Hexagonal LaYAl6 from first principles

This crystal was modelled from YAl3 (P63/mmc) by replacing 50% of the Y by La in an ordered pattern.

Our DFT code relaxed the cell in PBEsol, with our DFT code's soft PAW datasets, plane waves to 420 eV, Gaussian smearing of 0.1 eV. A copy was also relaxed with the machine-learned potential SevenNet-l3i5, r2SCAN (our DFT code) and PBE (VASP).

Computing times, on virtual CPUs of a shared Intel Xeon (Granite Rapids) server
Method | k-points | One run
PBEsol (our DFT code) | 8×8×9 | 70 s on 1 CPU
PBE (VASP) | 8×8×9 | not given
r2SCAN (our DFT code) | 8×8×9 | 54 s on 1 CPU
SevenNet-l3i5 | n/a | under 1 s on 1 CPU
One run is the wall time to compute the 8-atom cell from scratch, at fixed geometry with those k-points, plus any analysis of its bands, orbitals and charges, which differs between methods.

The density of states is a broadened average over interpolated bands, and can be 20% or more from the value at the Fermi level itself.

The crystal is hexagonal (P-6m2). Its primitive cell in POSCAR format:
LaYAl6
1.0
6.4307 0 0
-3.2153 5.5691 0
0 0 4.5659
Al La Y
6 1 1
Direct
0.1416 0.2833 0.25
0.7167 0.8584 0.25
0.1416 0.8584 0.25
0.8546 0.7093 0.75
0.2907 0.1454 0.75
0.8546 0.1454 0.75
0.3333 0.6667 0.75
0.6667 0.3333 0.25

Property | Method and value
Formation energy (eV/atom) | PBEsol gives −0.438, SevenNet-l3i5 gives −0.452, r2SCAN gives −0.470, PBE gives −0.440
Volume per atom (Å³) | PBEsol gives 20.44, SevenNet-l3i5 gives 21.05, r2SCAN gives 21.03, PBE gives 21.06
Bulk modulus (GPa) | PBEsol gives 71, SevenNet-l3i5 gives 68
Density of states within 0.4 eV of E_F (states/eV per atom) | PBEsol gives 0.34, r2SCAN gives 0.29, PBE gives 0.33
Shear modulus (GPa) | PBEsol gives 44, SevenNet-l3i5 gives 17
Debye temperature from elasticity (K) | PBEsol gives 403, SevenNet-l3i5 gives 258

It has no band gap in PBEsol, and the states at the Fermi level are mainly Al p, Y d and La d.

At 0 K, PBEsol finds no imaginary vibration at the zone centre. Its PBEsol energy of mixing from YAl3 and LaAl3 in the P63/mmc structure is +12 meV/atom.